HfTiZrSe4Te2 (Cm)

This crystal was modelled from Hf2ZrSe4Te2 (C2/m; itself made from HfSe2 by substitution) by replacing 50% of the Hf by Ti in an ordered pattern.

How was it computed?
Structure relaxed by r2SCAN+D3(BJ) in the program VASP. Also run on that structure: LDA (GPAW). Relaxed separately: PBE+D3(BJ) (VASP).

Computing times, on virtual CPUs of a shared server
Method | k-points | One run
r2SCAN+D3(BJ) (VASP) | 9×9×4 | not given
r2SCAN+D3(BJ) (GPAW) | 9×9×4 | 9.9 min on 8 CPUs
PBE+D3(BJ) (VASP) | 9×9×4 | not given
LDA (GPAW) | 9×9×4 | 6.1 min on 4 CPUs
r2SCAN (VASP) | 9×9×4 | not given
One run is the wall time to compute the 9-atom cell from scratch, at fixed geometry with those k-points, plus any analysis of its bands, orbitals and charges, which differs between methods.

The density of states is a broadened average over interpolated bands, and can be 20% or more from the value at the Fermi level itself.

Where are the atoms?
The crystal is monoclinic (Cm). Its primitive cell in POSCAR format:
HfTiZrSe4Te2
1.0
0 -3.7658 0
-7.2009 1.8829 -0.0515
2.6949 0 -8.6858
Se Zr Te Ti Hf
4 1 2 1 1
Direct
0.9776 0.9551 0.1954
0.0263 0.0526 0.805
0.3088 0.6176 0.8638
0.6923 0.3845 0.1483
0.5042 0.0084 0.0038
0.3622 0.7244 0.4537
0.6307 0.2613 0.5298
0.1622 0.3244 0.3227
0.8358 0.6716 0.6776

What is known of its stability?
Its r2SCAN+D3(BJ) energy of mixing from Hf2ZrSe4Te2 and Ti2ZrSe4Te2 in the C2/m structure is +5 meV/atom.

What does the calculation predict?
Formation energy (eV/atom): r2SCAN+D3(BJ) gives −1.291, PBE+D3(BJ) gives −1.093
Volume per atom (Å³): r2SCAN+D3(BJ) gives 26.23, PBE+D3(BJ) gives 24.65
Density of states within 0.4 eV of E_F (states/eV per atom): r2SCAN+D3(BJ) gives 0.20, PBE+D3(BJ) gives 0.31, LDA gives 0.30

It has no band gap in r2SCAN+D3(BJ).